Crystal record: TiRe3S4Se4 (P3m1)

TiRe3S4Se4 was modelled from TiMo3S4Se4 (P3m1; itself made from MoS2 by substitution) by replacing Mo by Re.

The geometry is from r2SCAN+D3(BJ) (our DFT code, 500 eV cutoff) under symmetry constraints. Single-point runs followed with the hybrid HSE06+D3(BJ) (our DFT code) and the hybrid HISS (our DFT code). Values from rVV10 (our DFT code) follow a separate relaxation.

Computing times, on virtual CPUs of a shared AMD EPYC server
Method | k-points | One run
r2SCAN+D3(BJ) (our DFT code) | 11×11×1 | 58 s on 1 CPU
r2SCAN+D3(BJ) (VASP) | 11×11×1 | not given
rVV10 (our DFT code) | 11×11×1 | 34 s on 1 CPU
HSE06+D3(BJ) (our DFT code) | 10×10×1 | 1.8 min on 4 CPUs
HISS (our DFT code) | 10×10×1 | 81 s on 4 CPUs
PBEsol+DMFT (w2dynamics) | 12×12×2 | not given
One run is the wall time to compute the 12-atom cell from scratch, at fixed geometry with those k-points, plus any analysis of its bands, orbitals and charges, which differs between methods. DMFT's k-points and times are for primitive cells, which can have fewer atoms, and one run covers its bands and all the iterations of its loop.

A machine-learned potential finds that this structure, once disturbed, distorts and gains at least 41 meV per atom. The formation energy's elemental references include the S8 molecule. HSE06+D3(BJ) tends to make a metal's bands too wide and its moments too large, so a GGA is often nearer to measurement. HISS tends to make a metal's bands too wide and its moments too large, so a GGA is often nearer to measurement. HISS is a doubly range-separated hybrid on PBE, with exact exchange only at middle range. The density of states is a broadened average over interpolated bands, and can be 20% or more from the value at the Fermi level itself.

The crystal is trigonal (P3m1). Its primitive cell in extended XYZ format, in Å:
12
Lattice="3.3247 0 0 -1.6624 2.8793 0 0 0 24.4161" pbc="T T T"
S 1.662 0.96 7.656
S 0 1.92 1.569
S 1.662 0.96 19.796
S 0 1.92 16.81
Ti 0 1.92 21.24
Se 0 1.92 4.595
Se 1.662 0.96 10.706
Se 1.662 0.96 22.919
Se 0 1.92 13.763
Re 1.662 0.96 2.982
Re 0 1.92 9.059
Re 1.662 0.96 15.4

Formation energy (eV/atom): r2SCAN+D3(BJ) gives −0.537, rVV10 gives −0.429
Volume per atom (Å³): r2SCAN+D3(BJ) gives 19.48, rVV10 gives 20.10
Density of states within 0.4 eV of E_F (states/eV per atom): r2SCAN+D3(BJ) gives 0.73, HSE06+D3(BJ) gives 0.57, rVV10 gives 0.84, HISS gives 0.48

It has no band gap in r2SCAN+D3(BJ), and the states at the Fermi level are mainly Re d. It has none in HSE06+D3(BJ) or HISS either. Dynamical mean-field theory (PBEsol+DMFT in w2dynamics; U = 3.7 eV and J = 0.57 eV on Ti d; a static U of 3 eV on S p and 3 eV on Se p) describes the paramagnet at 600 K. Such results depend on U and J, and some true Mott insulators stay metals. The paramagnet is a Fermi liquid. It has a mass enhancement of 1.0 and no large unscreened d moment.